Cd2SbPTe6 (Cm)

The starting structure is that of ZnPS3 (C2/m), with Zn replaced by Cd and S replaced by Te and half of the P replaced by Sb in one ordered arrangement.

We optimised the atoms and lattice with plane-wave PBE+D3(BJ) in VASP, keeping the symmetry.

Computing times, on virtual CPUs of a shared server
Method | k-points | One run
PBE+D3(BJ) (VASP) | 5×5×5 | not given
MS2 (GPAW) | 5×5×5 | 4.3 min on 8 CPUs
HSE06 (VASP) | 3×3×3 | not given
One run is the wall time to compute the 10-atom cell from scratch, at fixed geometry with those k-points, plus any analysis of its bands, orbitals and charges, which differs between methods.

A machine-learned potential finds that this structure, once disturbed, distorts and gains at least 23 meV per atom. The density of states is a broadened average over interpolated bands, and can be 20% or more from the value at the Fermi level itself. The formation energy's elemental references include orthorhombic P.

Formation energy (eV/atom): PBE+D3(BJ) gives −0.010
Volume per atom (Å³): PBE+D3(BJ) gives 29.44
Density of states at E_F (states/eV per atom): PBE+D3(BJ) gives 0.38

It has no band gap in PBE+D3(BJ), and the states at the Fermi level are mainly Te p.

The crystal is monoclinic (Cm). Its primitive cell in extended XYZ format, in Å:
10
Lattice="3.5871 -6.4319 0.2842 3.5871 6.4319 0.2842 -1.7722 0 6.239" pbc="T T T"
P 0.07 0 0.706
Cd 3.292 -2.478 0.606
Cd 3.292 2.478 0.606
Sb 5.812 0 4.809
Te 4.196 2.381 4.878
Te 0.821 1.997 2.154
Te 4.792 0 1.836
Te 1.49 0 5.174
Te 0.821 -1.997 2.154
Te 4.196 -2.381 4.878